Relaxed structures: Co2N

In Co2N, every N atom was replaced by O or P. Each began in the structure of Co2N, and the atoms and the lattice relaxed within its symmetry.

Co2N (Pnnm), relaxed in PBEsol (our DFT code):
{"group": "Pnnm", "cell": {"a": 4.224, "b": 4.484, "c": 2.792}, "sites": [["Co", "4g", 0.2302, 0.8246, 0.5], ["N", "2a", 0, 0, 0]]}

Co2N (Pnnm), relaxed in MS0 (VASP) (doubtful: it relaxed to a cell whose proportions differ from the given one's by over 8%):
{"group": "Pnnm", "cell": {"a": 4.059, "b": 4.788, "c": 2.739}, "sites": [["Co", "4g", 0.2443, 0.3364, 0], ["N", "2a", 0, 0, 0]]}

Co2N (Pnnm), relaxed in HSE06 (our DFT code):
{"group": "Pnnm", "cell": {"a": 4.075, "b": 4.668, "c": 2.741}, "sites": [["Co", "4g", 0.2446, 0.8343, 0.5], ["N", "2a", 0, 0, 0]]}

Co2O (Pnnm), spin-polarized, unstable to distortion according to a learned potential, relaxed in PBEsol (our DFT code):
{"group": "Pnnm", "cell": {"a": 4.604, "b": 4.879, "c": 2.608}, "sites": [["Co", "4g", 0.2165, 0.326, 0], ["O", "2a", 0, 0, 0]]}

Co2O (Pnnm), spin-polarized, unstable to distortion according to a learned potential, relaxed in r2SCAN (our DFT code):
{"group": "Pnnm", "cell": {"a": 4.677, "b": 4.898, "c": 2.687}, "sites": [["Co", "4g", 0.2074, 0.3448, 0], ["O", "2a", 0, 0, 0]]}

Co2O (Pnnm), spin-polarized, unstable to distortion according to a learned potential, relaxed in HSE06 (our DFT code):
{"group": "Pnnm", "cell": {"a": 4.601, "b": 5.126, "c": 2.784}, "sites": [["Co", "4g", 0.2161, 0.3377, 0], ["O", "2a", 0, 0, 0]]}

Co2P (Fm-3m), relaxed in PBEsol (our DFT code):
{"group": "Fm-3m", "cell": {"a": 5.095}, "sites": [["Co", "8c", 0.25, 0.25, 0.25], ["P", "4a", 0, 0, 0]]}

Co2P (started in Fm-3m), relaxed in r2SCAN (our DFT code):
{"group": "Immm", "cell": {"a": 3.609, "b": 3.611, "c": 5.106}, "sites": [["Co", "4j", 0, 0.5, 0.2499], ["P", "2a", 0, 0, 0]]}

Co2P (started in Fm-3m), relaxed in MS0 (VASP):
{"group": "Immm", "cell": {"a": 3.6, "b": 3.603, "c": 5.091}, "sites": [["Co", "4j", 0, 0.5, 0.2499], ["P", "2a", 0, 0, 0]]}

Co2P (started in Fm-3m), relaxed in HSE06 (our DFT code):
{"group": "Immm", "cell": {"a": 3.582, "b": 3.585, "c": 5.07}, "sites": [["Co", "4j", 0, 0.5, 0.25], ["P", "2a", 0, 0, 0]]}

Co2P (started in Fm-3m), relaxed in LDA (CP2K):
{"group": "I4/mmm", "cell": {"a": 3.578, "c": 5.058}, "sites": [["Co", "4d", 0, 0.5, 0.25], ["P", "2a", 0, 0, 0]]}

Co2O (Pnnm), held on the lattice of Co2N, spin-polarized, relaxed in PBEsol (our DFT code):
{"group": "Pnnm", "cell": {"a": 4.224, "b": 4.484, "c": 2.792}, "sites": [["Co", "4g", 0.2294, 0.3385, 0], ["O", "2a", 0, 0, 0]]}

Co2O (Pnnm), held on the lattice of Co2N, spin-polarized, relaxed in r2SCAN (our DFT code):
{"group": "Pnnm", "cell": {"a": 4.202, "b": 4.554, "c": 2.788}, "sites": [["Co", "4g", 0.2199, 0.3432, 0], ["O", "2a", 0, 0, 0]]}

Co2O (Pnnm), held on the lattice of Co2N, spin-polarized, relaxed in HSE06 (our DFT code):
{"group": "Pnnm", "cell": {"a": 4.073, "b": 4.669, "c": 2.741}, "sites": [["Co", "4g", 0.2213, 0.3412, 0], ["O", "2a", 0, 0, 0]]}
